Relaxed structures: Mg3Pd4Sb

In Mg3Pd4Sb, one Sb atom in 4 was replaced by Ga, As or Bi. All runs used one cell of 32 atoms, in which the atoms and the lattice relaxed.

Mg3Pd4Sb (R-3m), relaxed in HSE06:
{"group": "R-3m", "cell": {"a": 4.532, "c": 22.16}, "sites": [["Mg", "3a", 0, 0, 0], ["Mg", "6c", 0, 0, 0.2525], ["Pd", "6c", 0, 0, 0.1257], ["Pd", "6c", 0, 0, 0.3747], ["Sb", "3b", 0, 0, 0.5]]}

Ga substituting for Sb in Mg3Pd4Sb (R-3m), 1 in 4, relaxed in r2SCAN:
{"group": "R-3m", "cell": {"a": 9.0, "c": 22.036}, "sites": [["Ga", "3a", 0, 0, 0], ["Mg", "3b", 0, 0, 0.5], ["Mg", "6c", 0, 0, 0.2483], ["Mg", "9d", 0, 0.5, 0.5], ["Mg", "18h", 0.002, 0.501, 0.7524], ["Pd", "6c", 0, 0, 0.123], ["Pd", "6c", 0, 0, 0.3769], ["Pd", "18h", 0.0019, 0.5009, 0.8752], ["Pd", "18h", 0.0124, 0.5062, 0.6261], ["Sb", "9e", 0, 0.5, 0]]}

Ga substituting for Sb in Mg3Pd4Sb (R-3m), 1 in 4, relaxed in PBEsol:
{"group": "R-3m", "cell": {"a": 8.96, "c": 21.931}, "sites": [["Ga", "3a", 0, 0, 0], ["Mg", "3b", 0, 0, 0.5], ["Mg", "6c", 0, 0, 0.2478], ["Mg", "9d", 0, 0.5, 0.5], ["Mg", "18h", 0.002, 0.501, 0.7525], ["Pd", "6c", 0, 0, 0.1224], ["Pd", "6c", 0, 0, 0.3759], ["Pd", "18h", 0.0015, 0.5007, 0.8756], ["Pd", "18h", 0.0112, 0.5056, 0.6266], ["Sb", "9e", 0, 0.5, 0]]}

Ga substituting for Sb in Mg3Pd4Sb (R-3m), 1 in 4, relaxed in HSE06:
{"group": "R-3m", "cell": {"a": 9.022, "c": 22.021}, "sites": [["Ga", "3a", 0, 0, 0], ["Mg", "3b", 0, 0, 0.5], ["Mg", "6c", 0, 0, 0.249], ["Mg", "9d", 0, 0.5, 0.5], ["Mg", "18h", 0.0019, 0.501, 0.7519], ["Pd", "6c", 0, 0, 0.1232], ["Pd", "6c", 0, 0, 0.3766], ["Pd", "18h", 0.0023, 0.5011, 0.8754], ["Pd", "18h", 0.0118, 0.5059, 0.6264], ["Sb", "9e", 0, 0.5, 0]]}

As substituting for Sb in Mg3Pd4Sb (R-3m), 1 in 4, relaxed in r2SCAN:
{"group": "R-3m", "cell": {"a": 9.013, "c": 22.09}, "sites": [["As", "3b", 0, 0, 0.5], ["Mg", "3a", 0, 0, 0], ["Mg", "6c", 0, 0, 0.2526], ["Mg", "9e", 0, 0.5, 0], ["Mg", "18h", 0.0011, 0.5006, 0.2526], ["Pd", "6c", 0, 0, 0.1244], ["Pd", "6c", 0, 0, 0.3761], ["Pd", "18h", 0.0002, 0.5001, 0.3747], ["Pd", "18h", 0.0079, 0.5039, 0.1259], ["Sb", "9d", 0, 0.5, 0.5]]}

As substituting for Sb in Mg3Pd4Sb (R-3m), 1 in 4, relaxed in PBEsol:
{"group": "R-3m", "cell": {"a": 8.976, "c": 21.97}, "sites": [["As", "3a", 0, 0, 0], ["Mg", "3b", 0, 0, 0.5], ["Mg", "6c", 0, 0, 0.2472], ["Mg", "9d", 0, 0.5, 0.5], ["Mg", "18h", 0.0012, 0.5006, 0.7526], ["Pd", "6c", 0, 0, 0.1232], ["Pd", "6c", 0, 0, 0.3751], ["Pd", "18h", 0, 0.5, 0.875], ["Pd", "18h", 0.0075, 0.5038, 0.6262], ["Sb", "9e", 0, 0.5, 0]]}

As substituting for Sb in Mg3Pd4Sb (R-3m), 1 in 4, relaxed in HSE06:
{"group": "R-3m", "cell": {"a": 9.029, "c": 22.072}, "sites": [["As", "3a", 0, 0, 0], ["Mg", "3b", 0, 0, 0.5], ["Mg", "6c", 0, 0, 0.2477], ["Mg", "9d", 0, 0.5, 0.5], ["Mg", "18h", 0.0012, 0.5006, 0.7523], ["Pd", "6c", 0, 0, 0.1237], ["Pd", "6c", 0, 0, 0.3747], ["Pd", "18h", 0.0004, 0.5002, 0.8747], ["Pd", "18h", 0.008, 0.504, 0.6267], ["Sb", "9e", 0, 0.5, 0]]}

Bi substituting for Sb in Mg3Pd4Sb (R-3m), 1 in 4, relaxed in r2SCAN:
{"group": "R-3m", "cell": {"a": 9.069, "c": 22.292}, "sites": [["Bi", "3b", 0, 0, 0.5], ["Mg", "3a", 0, 0, 0], ["Mg", "6c", 0, 0, 0.2537], ["Mg", "9e", 0, 0.5, 0], ["Mg", "18h", 0.0001, 0.5001, 0.2529], ["Pd", "6c", 0, 0, 0.1251], ["Pd", "6c", 0, 0, 0.3724], ["Pd", "18h", 0.0017, 0.5009, 0.6255], ["Pd", "18h", 0.0109, 0.5055, 0.8771], ["Sb", "9d", 0, 0.5, 0.5]]}

Bi substituting for Sb in Mg3Pd4Sb (R-3m), 1 in 4, relaxed in PBEsol:
{"group": "R-3m", "cell": {"a": 9.033, "c": 22.158}, "sites": [["Bi", "3a", 0, 0, 0], ["Mg", "3b", 0, 0, 0.5], ["Mg", "6c", 0, 0, 0.2464], ["Mg", "9d", 0, 0.5, 0.5], ["Mg", "18h", 0.0004, 0.5002, 0.7528], ["Pd", "6c", 0, 0, 0.1274], ["Pd", "6c", 0, 0, 0.3744], ["Pd", "18h", 0.0017, 0.5008, 0.1251], ["Pd", "18h", 0.0108, 0.5054, 0.3765], ["Sb", "9e", 0, 0.5, 0]]}

Bi substituting for Sb in Mg3Pd4Sb (R-3m), 1 in 4, relaxed in HSE06:
{"group": "R-3m", "cell": {"a": 9.089, "c": 22.257}, "sites": [["Bi", "3a", 0, 0, 0], ["Mg", "3b", 0, 0, 0.5], ["Mg", "6c", 0, 0, 0.2468], ["Mg", "9d", 0, 0.5, 0.5], ["Mg", "18h", 0.0001, 0.5, 0.7525], ["Pd", "6c", 0, 0, 0.1276], ["Pd", "6c", 0, 0, 0.3738], ["Pd", "18h", 0.0018, 0.5009, 0.1255], ["Pd", "18h", 0.0111, 0.5055, 0.376], ["Sb", "9e", 0, 0.5, 0]]}
